Relaxed structures: InGaNAs

Films of InGaNAs with (010) faces were cut to different thicknesses. Each has the bulk's composition, and bare surfaces. Indices refer to the conventional cell of the ordered crystal (Cm). The in-plane lattice was held at the bulk's, and all atoms relaxed.

InGaNAs (Cm), relaxed in r2SCAN:
{"group": "Cm", "cell": {"a": 13.832, "b": 3.732, "c": 6.545, "beta": 116.73}, "sites": [["As", "2a", 0.1688, 0, 0.5016], ["As", "2a", 0.4576, 0.5, 0.6324], ["Ga", "2a", 0.0196, 0.5, 0.8956], ["Ga", "2a", 0.4792, 0.5, 0.268], ["In", "2a", 0.2495, 0, 0.9409], ["In", "2a", 0.2547, 0.5, 0.3907], ["N", "2a", 0.1844, 0.5, 0.0232], ["N", "2a", 0.4363, 0, 0.0976]]}

InGaNAs (Cm), relaxed in PBEsol:
{"group": "Cm", "cell": {"a": 13.807, "b": 3.684, "c": 6.574, "beta": 116.7}, "sites": [["As", "2a", 0.0401, 0, 0.3703], ["As", "2a", 0.3324, 0.5, 0.4956], ["Ga", "2a", 0.0224, 0, 0.7386], ["Ga", "2a", 0.4804, 0, 0.1019], ["In", "2a", 0.243, 0, 0.6073], ["In", "2a", 0.2509, 0.5, 0.0576], ["N", "2a", 0.0647, 0.5, 0.9054], ["N", "2a", 0.316, 0, 0.9733]]}

The (010) surface of InGaNAs (Cm), 3.7 Å film, relaxed in r2SCAN:
16
Lattice="12.3578 0.0314 0 -0.1848 6.5416 0 0 0 14.8451" pbc="T T F"
As 8.517 1.047 5.689
As 5.02 5.516 5.67
Ga 6.209 0.97 6.481
Ga 6.293 4.004 7.073
In 9.348 5.714 7.137
N 1.947 0.905 7.168
In 2.937 5.738 7.155
N 5.332 2.391 7.268
N 11.418 5.678 7.577
In 3.262 2.427 7.708
In 9.208 2.482 7.69
N 8.034 4.191 7.678
Ga 0.207 0.717 7.772
Ga -0.063 4.225 8.364
As 11.291 2.261 9.175
As 2.246 4.302 9.156

The (010) surface of InGaNAs (Cm), 3.7 Å film, relaxed in PBEsol:
16
Lattice="12.3399 0.0031 0 -0.1996 6.5718 0 0 0 14.8451" pbc="T T F"
As 8.494 1.015 5.688
As 4.998 5.533 5.685
Ga 6.193 0.962 6.509
Ga 6.279 4.011 7.074
N 1.955 0.894 7.171
In 9.314 5.727 7.153
In 2.932 5.759 7.186
N 5.312 2.399 7.266
N 11.382 5.686 7.579
In 3.244 2.439 7.692
In 9.202 2.474 7.659
N 8.025 4.181 7.674
Ga 0.208 0.723 7.771
Ga -0.077 4.246 8.336
As 11.268 2.249 9.16
As 2.224 4.299 9.157

The (010) surface of InGaNAs (Cm), 5.5 Å film, relaxed in r2SCAN:
24
Lattice="12.3578 0.0314 0 -0.1848 6.5416 0 0 0 16.6902" pbc="T T F"
As 8.21 1.683 5.974
As 5.585 5.17 6.053
In 3.077 5.545 6.542
N 2.105 0.733 6.587
N 11.35 5.594 6.75
In 9.305 6.043 6.741
Ga 0.291 0.525 6.796
Ga 6.115 0.926 6.869
In 2.975 1.721 8.345
N 5.18 1.653 8.345
As 11.494 2.189 8.345
In 8.874 2.655 8.345
As 1.959 4.09 8.345
Ga 11.878 4.608 8.345
Ga 6.382 4.714 8.345
N 8.345 4.815 8.345
Ga 6.115 0.926 9.822
Ga 0.291 0.525 9.894
N 11.35 5.594 9.94
In 9.305 6.043 9.949
N 2.105 0.733 10.103
In 3.077 5.545 10.148
As 5.585 5.17 10.638
As 8.21 1.683 10.717

The (010) surface of InGaNAs (Cm), 5.5 Å film, relaxed in PBEsol:
24
Lattice="12.3399 0.0031 0 -0.1996 6.5718 0 0 0 16.6902" pbc="T T F"
As 8.203 1.681 5.976
As 5.574 5.207 6.059
N 2.119 0.713 6.588
In 3.069 5.547 6.583
N 11.308 5.581 6.738
Ga 0.303 0.498 6.812
In 9.272 6.076 6.764
Ga 6.106 0.931 6.885
In 2.974 1.709 8.345
N 5.18 1.721 8.345
As 11.474 2.15 8.345
In 8.842 2.655 8.345
As 1.908 4.067 8.345
Ga 11.806 4.599 8.345
Ga 6.351 4.711 8.345
N 8.327 4.817 8.345
Ga 6.106 0.931 9.805
Ga 0.303 0.498 9.879
In 9.272 6.076 9.926
N 11.308 5.581 9.953
N 2.119 0.713 10.102
In 3.069 5.547 10.108
As 5.574 5.207 10.631
As 8.203 1.681 10.715

The (010) surface of InGaNAs (Cm), 7.4 Å film, relaxed in r2SCAN:
32
Lattice="12.3578 0.0314 0 -0.1848 6.5416 0 0 0 18.5354" pbc="T T F"
As 8.348 1.347 5.745
As 5.51 5.316 5.925
In 3.084 5.689 6.561
N 2.077 0.843 6.723
Ga 6.222 0.985 6.86
In 9.21 5.821 6.961
Ga 0.282 0.584 7.076
N 11.301 5.678 7.169
In 9.101 2.458 7.966
Ga 6.171 4.139 8.051
N 5.391 2.162 8.157
In 2.994 1.957 8.297
N 8.203 4.391 8.26
As 11.604 2.236 8.522
As 2.053 4.353 8.461
Ga 12.01 4.641 8.59
Ga 5.924 1.354 9.945
As 5.333 5.492 10.014
As 8.324 1.098 10.074
In 9.08 5.243 10.239
N 2.117 1.104 10.275
N 11.478 5.448 10.378
Ga 0.084 0.852 10.485
In 2.83 5.713 10.57
N 5.215 2.392 11.367
Ga 6.368 3.87 11.459
In 3.124 2.535 11.574
Ga -0.049 4.241 11.675
N 8.164 4.129 11.813
In 9.356 2.434 11.974
As 11.781 2.061 12.61
As 2.077 4.603 12.791

The (010) surface of InGaNAs (Cm), 7.4 Å film, relaxed in PBEsol:
32
Lattice="12.3399 0.0031 0 -0.1996 6.5718 0 0 0 18.5354" pbc="T T F"
As 8.325 1.326 5.748
As 5.507 5.335 5.948
In 3.089 5.705 6.614
N 2.09 0.828 6.735
Ga 6.214 0.971 6.9
In 9.167 5.849 6.994
Ga 0.29 0.578 7.088
N 11.26 5.684 7.161
In 9.085 2.456 7.956
Ga 6.152 4.138 8.063
N 5.361 2.168 8.166
In 2.99 1.954 8.304
N 8.184 4.382 8.267
As 11.591 2.224 8.518
As 2.027 4.353 8.489
Ga 11.962 4.649 8.588
Ga 5.892 1.361 9.947
As 8.297 1.069 10.046
As 5.322 5.509 10.018
In 9.06 5.241 10.231
N 2.113 1.095 10.269
N 11.431 5.455 10.369
Ga 0.082 0.85 10.472
In 2.815 5.74 10.58
N 5.189 2.396 11.374
Ga 6.36 3.866 11.447
In 3.097 2.562 11.541
Ga -0.056 4.256 11.636
N 8.16 4.115 11.8
In 9.359 2.42 11.921
As 11.777 2.051 12.587
As 2.055 4.611 12.788

The (010) surface of InGaNAs (Cm), 9.2 Å film, relaxed in r2SCAN:
40
Lattice="12.3578 0.0314 0 -0.1848 6.5416 0 0 0 20.3805" pbc="T T F"
As 8.229 1.446 5.825
As 5.626 5.298 6.091
In 3.148 5.703 6.442
N 2.136 0.835 6.665
Ga 0.324 0.559 6.899
In 9.222 5.897 6.913
N 11.308 5.681 7.015
Ga 6.22 0.977 7.097
In 9.093 2.513 8.017
As 1.986 4.225 8.129
Ga 6.204 4.148 8.225
As 11.626 2.253 8.295
N 8.251 4.48 8.31
In 2.998 1.88 8.364
N 5.37 2.124 8.433
Ga 11.973 4.665 8.493
Ga 0.094 0.839 10.19
N 2.142 0.929 10.19
Ga 5.964 1.338 10.19
As 8.357 1.282 10.19
In 9.064 5.343 10.19
As 5.408 5.379 10.19
In 2.833 5.486 10.19
N 11.434 5.523 10.19
N 5.37 2.124 11.947
Ga 11.973 4.665 11.888
In 2.998 1.88 12.016
As 11.626 2.253 12.085
N 8.251 4.48 12.07
Ga 6.204 4.148 12.155
As 1.986 4.225 12.251
In 9.093 2.513 12.363
Ga 6.22 0.977 13.283
N 11.308 5.681 13.366
Ga 0.324 0.559 13.481
In 9.222 5.897 13.468
N 2.136 0.835 13.715
In 3.148 5.703 13.939
As 5.626 5.298 14.29
As 8.229 1.446 14.556

The (010) surface of InGaNAs (Cm), 9.2 Å film, relaxed in PBEsol:
40
Lattice="12.3399 0.0031 0 -0.1996 6.5718 0 0 0 20.3805" pbc="T T F"
As 8.211 1.428 5.84
As 5.634 5.329 6.111
In 3.158 5.722 6.495
N 2.15 0.824 6.681
Ga 0.337 0.542 6.921
N 11.266 5.681 7.018
In 9.182 5.921 6.95
Ga 6.217 0.969 7.145
In 9.08 2.508 8.024
As 1.95 4.219 8.13
Ga 6.182 4.152 8.235
As 11.619 2.236 8.299
N 8.231 4.47 8.319
In 2.99 1.876 8.379
N 5.341 2.14 8.445
Ga 11.921 4.667 8.502
Ga 0.094 0.833 10.19
N 2.137 0.911 10.19
As 8.342 1.26 10.19
Ga 5.939 1.35 10.19
In 9.031 5.342 10.19
As 5.388 5.41 10.19
In 2.807 5.493 10.19
N 11.385 5.526 10.19
N 5.341 2.14 11.935
Ga 11.921 4.667 11.879
In 2.99 1.876 12.002
As 11.619 2.236 12.081
Ga 6.182 4.152 12.145
N 8.231 4.47 12.061
As 1.95 4.219 12.25
In 9.08 2.508 12.357
Ga 6.217 0.969 13.236
N 11.266 5.681 13.363
In 9.182 5.921 13.43
Ga 0.337 0.542 13.459
N 2.15 0.824 13.699
In 3.158 5.722 13.885
As 5.634 5.329 14.269
As 8.211 1.428 14.541
